Relaxed structures: SrCaTi2O6

In SrCaTi2O6, every Ti atom was replaced by Zr, Sn or Hf. Each began in the structure of SrCaTi2O6, and the atoms and the lattice relaxed within its symmetry.

SrCaTi2O6 (P4/mmm), unstable to distortion according to a learned potential, relaxed in PBEsol (VASP):
{"group": "P4/mmm", "cell": {"a": 5.474, "c": 3.869}, "sites": [["Ca", "1a", 0, 0, 0], ["O", "2f", 0, 0.5, 0], ["O", "4k", 0.2478, 0.2478, 0.5], ["Sr", "1c", 0.5, 0.5, 0], ["Ti", "2e", 0, 0.5, 0.5]]}

SrCaZr2O6 (P4/mmm), unstable to distortion according to a learned potential, relaxed in PBEsol (VASP):
{"group": "P4/mmm", "cell": {"a": 5.823, "c": 4.117}, "sites": [["Ca", "1a", 0, 0, 0], ["O", "2f", 0, 0.5, 0], ["O", "4k", 0.2487, 0.2487, 0.5], ["Sr", "1c", 0.5, 0.5, 0], ["Zr", "2e", 0, 0.5, 0.5]]}

SrCaSn2O6 (P4/mmm), unstable to distortion according to a learned potential, relaxed in PBEsol (VASP):
{"group": "P4/mmm", "cell": {"a": 5.719, "c": 4.042}, "sites": [["Ca", "1a", 0, 0, 0], ["O", "2f", 0, 0.5, 0], ["O", "4k", 0.2474, 0.2474, 0.5], ["Sn", "2e", 0, 0.5, 0.5], ["Sr", "1c", 0.5, 0.5, 0]]}

SrCaHf2O6 (P4/mmm), unstable to distortion according to a learned potential, relaxed in PBEsol (VASP):
{"group": "P4/mmm", "cell": {"a": 5.769, "c": 4.079}, "sites": [["Ca", "1a", 0, 0, 0], ["Hf", "2e", 0, 0.5, 0.5], ["O", "2f", 0, 0.5, 0], ["O", "4k", 0.2486, 0.2486, 0.5], ["Sr", "1c", 0.5, 0.5, 0]]}

SrCaHf2O6 (P4/mmm), held on the lattice of SrCaTi2O6, relaxed in PBEsol (VASP):
{"group": "P4/mmm", "cell": {"a": 5.474, "c": 3.869}, "sites": [["Ca", "1a", 0, 0, 0], ["Hf", "2e", 0, 0.5, 0.5], ["O", "2f", 0, 0.5, 0], ["O", "4k", 0.2474, 0.2474, 0.5], ["Sr", "1c", 0.5, 0.5, 0]]}
